Trigonal AgLi2H3 from first principles

This crystal was modelled from NaLi2H3 (P-3m1; itself made from LiH by substitution) by replacing Na by Ag.

VASP relaxed the cell in PBE, with PBE PAW potentials (H, Li_sv, Ag), a 520 eV cutoff, Gaussian smearing of 0.02 eV. That geometry also served for the hybrid HSE06@PBE (GPAW). A copy was also relaxed with the machine-learned potential PET-OMat-S+D3(BJ).

Computing times, on virtual CPUs of a shared server
Method | k-points | One run
PBE (VASP) | 10×10×4 | not given
SCAN (GPAW) | 10×10×4 | 70 s on 2 CPUs
HSE06@PBE (GPAW) | 6×6×2 | 69 s on 1 CPU
PET-OMat-S+D3(BJ) | n/a | under 1 s on 1 CPU
One run is the wall time to compute the 6-atom cell from scratch, at fixed geometry with those k-points, plus any analysis of its bands, orbitals and charges, which differs between methods.

A machine-learned potential finds that this structure, once disturbed, distorts and gains at least 59 meV per atom.

The crystal is trigonal (P-3m1). Its primitive cell in POSCAR format:
AgLi2H3
1.0
2.9618 0 0
-1.4809 2.565 0
0 0 7.2232
H Li Ag
3 2 1
Direct
0 0 0.5
0.6667 0.3333 0.1825
0.3333 0.6667 0.8175
0.6667 0.3333 0.6589
0.3333 0.6667 0.3412
0 0 0

Li has 6 H at 2.06 Å; Ag has 6 H at 2.16 Å.

Property | Method and value
Band gap (eV) | PBE gives 1.13, HSE06@PBE gives 1.96
Formation energy (eV/atom) | PBE gives −0.148, PET-OMat-S+D3(BJ) gives −0.218
Volume per atom (Å³) | PBE gives 9.15, PET-OMat-S+D3(BJ) gives 8.49
Bulk modulus (GPa) | PBE gives 49
Harmonic-mean electron mass (m_e) | PBE gives 0.137
Harmonic-mean hole mass (m_e) | PBE gives 0.17

In PBE the gap is direct; the valence edge is mainly Ag d and H s; the conduction edge is mainly Ag p and Li p.

At 0 K, PBE finds it unstable, with imaginary vibration at the zone centre (down to 229i cm⁻¹).